Computed properties of Mg4Y3ScIr2 (Amm2)

Mg4Y3ScIr2 was built from Mg2Sc2Ir (I4/mmm) by replacing 75% of the Sc by Y in an ordered pattern.

r2SCAN: meta-GGA DFT (our DFT code), gave the structure
PBEsol: plane-wave DFT (our DFT code), relaxed for itself
PET-MAD-S 1.6: machine-learned potential, relaxed for itself
rev-vdW-DF2: plane-wave DFT (VASP), at the r2SCAN geometry

Computing times, on virtual CPUs of a shared AMD EPYC server
Method | k-points | One run
r2SCAN (our DFT code) | 7×7×7 | 2.6 min on 1 CPU
PBEsol (our DFT code) | 7×7×7 | 90 s on 1 CPU
rev-vdW-DF2 (VASP) | 7×7×7 | not given
LAK (VASP) | 7×7×7 | not given
PET-MAD-S 1.6 | n/a | under 1 s on 1 CPU
One run is the wall time to compute the 10-atom cell from scratch, at fixed geometry with those k-points, plus any analysis of its bands, orbitals and charges, which differs between methods.

The density of states is a broadened average over interpolated bands, and can be 20% or more from the value at the Fermi level itself. The k-mesh alone can make changes of about 3% in the density of states, so its trend here is hardly resolved.

Orthorhombic, Amm2 (No. 38), with a = 4.757 Å, b = 4.758 Å, c = 20.465 Å
Mg 2b (1/2, 0, 0.3010), 2a (0, 0, 0.8014), 2b (1/2, 0, 0.7039), 2a (0, 0, 0.2052)
Y 2b (1/2, 0, 0.0815), 2a (0, 0, 0.5799), 2a (0, 0, 0.4143)
Sc 2b (1/2, 0, 0.9229)
Ir 2a (0, 0, 0.9946), 2b (1/2, 0, 0.4952)

Property | Method and value
Formation energy (eV/atom) | r2SCAN gives −0.446, PBEsol gives −0.383, PET-MAD-S 1.6 gives −0.454
Volume per atom (Å³) | r2SCAN gives 23.16, PBEsol gives 22.63, PET-MAD-S 1.6 gives 23.16
Bulk modulus (GPa) | PBEsol gives 53, PET-MAD-S 1.6 gives 53
Density of states within 0.4 eV of E_F (states/eV per atom) | r2SCAN gives 0.58, PBEsol gives 0.67, rev-vdW-DF2 gives 0.68

It has no band gap in r2SCAN.

At 0 K, r2SCAN finds no imaginary vibration at the zone centre. Its r2SCAN energy of mixing from Mg2Sc2Ir and Mg2Y2Ir in the I4/mmm structure is +11 meV/atom.